Relaxed structures: Y2PdSe

In Y2PdSe, one Se atom in 7 was replaced by Cl or Te. All runs used one cell of 28 atoms, in which the atoms and the lattice relaxed.

Y2PdSe (R-3m), relaxed in PBEsol (VASP):
{"group": "R-3m", "cell": {"a": 3.934, "c": 21.043}, "sites": [["Pd", "3a", 0, 0, 0], ["Se", "3b", 0, 0, 0.5], ["Y", "6c", 0, 0, 0.2537]]}

Cl substituting for Se in Y2PdSe (R-3m), 1 in 7, relaxed in r2SCAN (VASP) (doubtful: the cells may differ in a second way, such as a distortion that only some of them made, so their differences needn't come from the stated change):
{"group": "R-3", "cell": {"a": 10.445, "c": 21.706}, "sites": [["Cl", "3b", 0, 0, 0.5], ["Pd", "3a", 0, 0, 0], ["Pd", "18f", 0.0436, 0.1991, 0.6693], ["Se", "18f", 0.047, 0.2442, 0.1603], ["Y", "6c", 0, 0, 0.2326], ["Y", "18f", 0.0441, 0.2487, 0.9289], ["Y", "18f", 0.0572, 0.2558, 0.4096]]}

Cl substituting for Se in Y2PdSe (R-3m), 1 in 7, relaxed in PBEsol (VASP) (doubtful: this method may have relaxed the cell to another structure than the given one):
{"group": "R-3", "cell": {"a": 10.384, "c": 21.157}, "sites": [["Cl", "3a", 0, 0, 0], ["Pd", "3b", 0, 0, 0.5], ["Pd", "18f", 0.0472, 0.8159, 0.1664], ["Se", "18f", 0.0486, 0.8084, 0.6656], ["Y", "6c", 0, 0, 0.2497], ["Y", "18f", 0.0472, 0.8069, 0.422], ["Y", "18f", 0.0498, 0.8047, 0.9112]]}

Te substituting for Se in Y2PdSe (R-3m), 1 in 7, relaxed in r2SCAN (VASP) (doubtful: the cells may differ in a second way, such as a distortion that only some of them made, so their differences needn't come from the stated change):
{"group": "R-3", "cell": {"a": 10.554, "c": 21.483}, "sites": [["Pd", "3a", 0, 0, 0], ["Pd", "18f", 0.046, 0.1986, 0.6687], ["Se", "18f", 0.0424, 0.2388, 0.1596], ["Te", "3b", 0, 0, 0.5], ["Y", "6c", 0, 0, 0.2325], ["Y", "18f", 0.0427, 0.2482, 0.9291], ["Y", "18f", 0.059, 0.26, 0.4101]]}

Te substituting for Se in Y2PdSe (R-3m), 1 in 7, relaxed in PBEsol (VASP) (doubtful: the cells may differ in a second way, such as a distortion that only some of them made, so their differences needn't come from the stated change):
{"group": "R-3", "cell": {"a": 10.391, "c": 21.264}, "sites": [["Pd", "3b", 0, 0, 0.5], ["Pd", "18f", 0.0468, 0.8528, 0.1685], ["Se", "18f", 0.0411, 0.8016, 0.6589], ["Te", "3a", 0, 0, 0], ["Y", "6c", 0, 0, 0.2696], ["Y", "18f", 0.041, 0.7935, 0.4285], ["Y", "18f", 0.0626, 0.7996, 0.9111]]}
